Relaxed structures: ScGa2AlN4

One point defect at a time was put into ScGa2AlN4: Al vacancy; Ga vacancy (site 1 of 2). The perfect cell has 32 atoms. Its lattice was held, and the atoms relaxed.

A neutral Al vacancy in ScGa2AlN4 (P3m1), 32-atom cell, spin-polarized, relaxed in PBE (VASP):
{"group": "P3m1", "cell": {"a": 6.532, "c": 10.553}, "sites": [["Al", "3d", 0.1637, 0.3274, 0.7534], ["Ga", "1a", 0, 0, 0.9968], ["Ga", "1c", "2/3", "1/3", 0.2442], ["Ga", "3d", 0.0009, 0.5005, 0.9959], ["Ga", "3d", 0.1667, 0.3334, 0.2426], ["N", "1a", 0, 0, 0.3012], ["N", "1a", 0, 0, 0.8082], ["N", "1c", "2/3", "1/3", 0.0524], ["N", "1c", "2/3", "1/3", 0.5595], ["N", "3d", 0.0009, 0.5005, 0.3011], ["N", "3d", 0.0466, 0.5233, 0.814], ["N", "3d", 0.165, 0.33, 0.5766], ["N", "3d", 0.166, 0.332, 0.0561], ["Sc", "1a", 0, 0, 0.5038], ["Sc", "3d", 0.0017, 0.5009, 0.5062]]}

A neutral Ga vacancy (site 1 of 2) in ScGa2AlN4 (P3m1), 32-atom cell, spin-polarized, relaxed in PBE (VASP):
{"group": "P3m1", "cell": {"a": 6.532, "c": 10.553}, "sites": [["Al", "1c", "2/3", "1/3", 0.7572], ["Al", "3d", 0.1659, 0.3318, 0.7565], ["Ga", "1a", 0, 0, 0.9946], ["Ga", "3d", 0.0051, 0.5026, 0.996], ["Ga", "3d", 0.1653, 0.3306, 0.2404], ["N", "1a", 0, 0, 0.3004], ["N", "1a", 0, 0, 0.808], ["N", "1c", "2/3", "1/3", 0.0295], ["N", "1c", "2/3", "1/3", 0.5784], ["N", "3d", 0.0011, 0.5005, 0.8068], ["N", "3d", 0.037, 0.5185, 0.3088], ["N", "3d", 0.1656, 0.3312, 0.5791], ["N", "3d", 0.1661, 0.3323, 0.0529], ["Sc", "1a", 0, 0, 0.5051], ["Sc", "3d", 0.001, 0.5005, 0.5076]]}
